Crystal record: Mg2Ge3O8 (P63mc)

Mg2Ge3O8 was derived from Mg2Zr3O8 (P63mc; itself made from Mg2Ti3O8 by substitution) by replacing Zr by Ge.

Method
VASP relaxed the cell in PBE, with PBE PAW potentials (O, Mg, Ge_d), a 520 eV cutoff, Gaussian smearing of 0.02 eV. That geometry also served for the hybrid PBE0 (VASP) and r2SCAN+rVV10 (VASP). A copy was also relaxed with the machine-learned potential SevenNet-l3i5.

Computing times, on virtual CPUs of a shared server
Method | k-points | One run
PBE (VASP) | 4×4×3 | 4.1 min on 1 CPU
r2SCAN+rVV10 (VASP) | 4×4×3 | 10 min on 1 CPU
PBE0 (VASP) | 2×2×2 | 13 min on 2 CPUs
SevenNet-l3i5 | n/a | 1.9 s on 1 CPU
One run is the wall time to compute the 26-atom cell from scratch, at fixed geometry with those k-points, plus any analysis of its bands, orbitals and charges, which differs between methods.

Structure
Hexagonal, P63mc (No. 186), with a = 5.832 Å, c = 9.424 Å
O 6c (0.3228, 0.1614, 0.146), 6c (0.0394, 0.5197, 0.362), 2a (0, 0, 0.356), 2b (1/3, 2/3, 0.133)
Mg 2b (2/3, 1/3, 0.028), 2b (2/3, 1/3, 0.417)
Ge 6c (0.1628, 0.3257, 0.246)

Ge has 6 O at 1.89 to 2.02 Å.

Properties
Property | Method and value
Band gap (eV) | PBE gives 2.53, PBE0 gives 5.10, r2SCAN+rVV10 gives 3.10
Formation energy (eV/atom) | PBE gives −1.986, SevenNet-l3i5 gives −1.983
Volume per atom (Å³) | PBE gives 10.68, SevenNet-l3i5 gives 10.69
Bulk modulus (GPa) | SevenNet-l3i5 gives 146
Harmonic-mean electron mass (m_e) | PBE gives 0.308, r2SCAN+rVV10 gives 0.316

In PBE the gap is nearly direct; the valence edge is mainly O p; the conduction edge is mainly Ge s and O s.

Stability
At 0 K, SevenNet-l3i5 finds no imaginary vibration at the zone centre.